Trigonal Ga2NCl from first principles

This crystal was built from Ga2PI (P3m1; itself made from GaSe by substitution) by replacing P by N, then replacing I by Cl.

The DFT code relaxed the cell in rVV10, with the DFT code's soft PAW datasets, plane waves to 420 eV, Gaussian smearing of 0.1 eV.

Computing times, on virtual CPUs of a shared Intel Xeon (Granite Rapids) server
Method | k-points | One run
rVV10 | 10×10×1 | 2.2 min on 1 CPU
r2SCAN | 10×10×1 | 72 s on 1 CPU
One run is the wall time to compute the 16-atom cell from scratch, at fixed geometry with those k-points, plus any analysis of its bands, orbitals and charges, which differs between methods.

A machine-learned potential finds that this structure, once disturbed, distorts and gains at least 54 meV per atom. The geometry comes from the rVV10 functional, which tends to make lattice constants too large, by up to about 3%.

The crystal is trigonal (P3m1). Its primitive cell in POSCAR format:
Ga2NCl
1.0
3.2926 0 0
-1.6463 2.8514 0
0 0 34.0474
N Ga Cl
4 8 4
Direct
0 0 0.6926
0.6667 0.3333 0.9345
0.6667 0.3333 0.046
0.3333 0.6667 0.4506
0.3333 0.6667 0.1929
0 0 0.547
0.6667 0.3333 0.6912
0 0 0.046
0.3333 0.6667 0.3048
0.6667 0.3333 0.789
0 0 0.9333
0 0 0.449
0 0 0.3568
0 0 0.1416
0.3333 0.6667 0.5988
0 0 0.8408

At 0 K, rVV10 finds a vibration that is very soft or unstable.

Property | rVV10
Formation energy (eV/atom) | −0.415
Volume per atom (Å³) | 19.98
Highest TO phonon at Γ (cm⁻¹) | 632

It has no band gap in rVV10.